Relaxed structures: Co3Ag2Al3

One point defect at a time was put into Co3Ag2Al3: Al-on-Ag antisite (next to 2 Ag, 5 Al and 5 Co); Al-on-Ag antisite (next to 2 Ag, 6 Al and 4 Co). The perfect cell has 32 atoms. Its lattice was held, and the atoms relaxed.

Co3Ag2Al3 (C2), spin-polarized, relaxed in r2SCAN:
{"group": "C2", "cell": {"a": 5.429, "b": 11.443, "c": 4.428, "beta": 126.22}, "sites": [["Ag", "2a", 0, 0.2472, 0], ["Ag", "2b", 0, 0.6202, 0.5], ["Al", "2a", 0, 0.4797, 0], ["Al", "2a", 0, 0.7772, 0], ["Al", "2b", 0, 0.1148, 0.5], ["Co", "2a", 0, 0.9922, 0], ["Co", "2b", 0, 0.3801, 0.5], ["Co", "2b", 0, 0.8886, 0.5]]}

Co3Ag2Al3 (C2), spin-polarized, relaxed in PBEsol:
{"group": "C2", "cell": {"a": 5.27, "b": 11.297, "c": 4.395, "beta": 124.86}, "sites": [["Ag", "2a", 0, 0.2463, 0], ["Ag", "2b", 0, 0.6189, 0.5], ["Al", "2a", 0, 0.4759, 0], ["Al", "2a", 0, 0.7797, 0], ["Al", "2b", 0, 0.1148, 0.5], ["Co", "2a", 0, 0.9908, 0], ["Co", "2b", 0, 0.3807, 0.5], ["Co", "2b", 0, 0.893, 0.5]]}

A neutral Al-on-Ag antisite (next to 2 Ag, 5 Al and 5 Co) in Co3Ag2Al3 (C2), 32-atom cell, spin-polarized, relaxed in r2SCAN:
32
Lattice="0.1028 0 -7.1455 -5.3775 5.7213 -3.5015 5.3775 5.7213 3.5015" pbc="T T T"
Co -3.896 7.069 -8.955
Al -3.951 4.43 -8.852
Al 0.035 6.011 -7.16
Co 0.095 0.067 -7.134
Al 0.05 2.541 -7.145
Ag -2.612 2.872 -7.11
Co -2.612 5.868 -7.11
Al -2.612 8.315 -7.11
Ag 0.109 8.633 -7.135
Ag 1.429 4.285 -5.471
Al -1.272 4.43 -5.368
Co 1.443 7.045 -5.391
Ag -3.981 4.368 -5.32
Co -1.328 7.069 -5.265
Ag -1.275 10.006 -5.247
Al 0.119 0.289 -3.558
Ag 0.045 2.911 -3.583
Co 0.059 5.789 -3.585
Al 2.766 5.892 -3.608
Al 0.104 8.262 -3.573
Al -2.663 5.877 -3.537
Al -2.663 8.521 -3.537
Co -1.367 7.195 -1.863
Ag -1.345 4.368 -1.754
Al 1.354 4.396 -1.785
Co 1.39 6.975 -1.795
Co 4.088 7.045 -1.826
Co 1.419 1.474 -1.71
Co 2.714 5.738 -0.036
Al 2.714 8.249 -0.036
Al 4.075 4.396 1.714
Co 4.039 6.975 1.724

A neutral Al-on-Ag antisite (next to 2 Ag, 5 Al and 5 Co) in Co3Ag2Al3 (C2), 32-atom cell, spin-polarized, relaxed in PBEsol:
32
Lattice="0.123 0 -7.2169 -5.2078 5.6486 -3.5188 5.2078 5.6486 3.5188" pbc="T T T"
Co -3.792 6.959 -9.056
Al -3.808 4.448 -8.928
Al 0.024 5.985 -7.263
Al 0.044 2.483 -7.204
Ag -2.512 2.849 -7.172
Co -2.512 5.711 -7.172
Al -2.512 8.05 -7.172
Ag 1.415 4.21 -5.508
Co 1.422 6.879 -5.457
Al -1.216 4.448 -5.416
Ag -3.835 4.358 -5.328
Co -1.231 6.959 -5.288
Ag -1.23 9.858 -5.317
Co 5.246 5.721 -3.688
Al 2.696 5.864 -3.653
Al 0.16 0.337 -3.562
Ag 0.01 2.884 -3.641
Co 0.146 5.721 -3.619
Al -2.573 5.893 -3.564
Al 0.14 8.131 -3.622
Al -2.573 8.455 -3.564
Co 3.97 6.879 -1.85
Co -1.309 7.221 -1.909
Al 1.313 4.31 -1.828
Ag -1.311 4.358 -1.8
Co 1.357 6.826 -1.817
Co 1.371 1.573 -1.699
Co 2.635 5.633 -0.045
Al 2.635 8.081 -0.045
Ag 0.051 8.533 0.033
Al 3.956 4.31 1.738
Co 3.912 6.826 1.728

A neutral Al-on-Ag antisite (next to 2 Ag, 6 Al and 4 Co) in Co3Ag2Al3 (C2), 32-atom cell, spin-polarized, relaxed in r2SCAN:
32
Lattice="0.1028 0 -7.1455 -5.3775 5.7213 -3.5015 5.3775 5.7213 3.5015" pbc="T T T"
Al -3.943 4.434 -8.878
Co -3.943 7.028 -8.878
Al 0.068 5.946 -7.167
Co 0.105 0.096 -7.13
Al 0.061 2.562 -7.118
Co -2.614 5.817 -7.125
Al -2.57 8.283 -7.137
Al -1.315 4.423 -5.363
Al 1.434 4.432 -5.377
Co 1.434 7.004 -5.377
Ag -3.995 4.371 -5.306
Co -1.289 7.019 -5.33
Ag 0.095 2.942 -3.68
Al 0.061 0.267 -3.567
Co 0.105 5.746 -3.622
Al 2.801 5.946 -3.587
Al 0.056 8.227 -3.578
Ag 2.735 8.61 -3.622
Al -2.673 5.989 -3.543
Co 1.383 1.458 -1.804
Ag -1.337 4.313 -1.822
Ag 4.102 4.313 -1.787
Al 1.383 4.358 -1.804
Co 1.383 6.955 -1.804
Co -1.31 7.066 -1.785
Co 4.076 7.066 -1.824
Co 2.661 5.746 0.014
Al 2.71 8.227 -0.03
Ag 0.031 8.61 0.013
Ag 2.671 2.942 0.071
Co 4.055 7.019 1.722
Al 4.081 4.423 1.754

A neutral Al-on-Ag antisite (next to 2 Ag, 6 Al and 4 Co) in Co3Ag2Al3 (C2), 32-atom cell, spin-polarized, relaxed in PBEsol:
32
Lattice="0.123 0 -7.2169 -5.2078 5.6486 -3.5188 5.2078 5.6486 3.5188" pbc="T T T"
Al -3.798 4.302 -8.954
Co -3.798 6.786 -8.954
Al -2.477 8.113 -7.256
Co 0.076 0.078 -7.172
Co -2.465 5.727 -7.217
Al 0.099 5.943 -7.232
Al 0.089 2.464 -7.133
Ag -2.526 2.873 -7.107
Al -1.256 4.446 -5.411
Al 1.41 4.513 -5.435
Co -1.242 6.943 -5.385
Co 1.41 7.039 -5.435
Ag -3.86 4.411 -5.345
Ag -1.222 9.849 -5.322
Ag 0.112 2.912 -3.805
Co 0.129 5.66 -3.662
Al 0.086 0.32 -3.573
Al 2.721 5.943 -3.638
Al -2.598 5.968 -3.599
Al 0.051 8.068 -3.548
Ag -1.289 4.2 -1.851
Co 3.977 6.877 -1.853
Co 1.348 1.57 -1.827
Al 1.348 4.256 -1.827
Co 1.348 6.768 -1.827
Co -1.28 6.877 -1.801
Al 2.645 8.068 -0.105
Ag 0.015 8.522 -0.065
Co 2.567 5.66 0.009
Ag 2.584 2.912 0.152
Co 3.938 6.943 1.731
Al 3.952 4.446 1.758
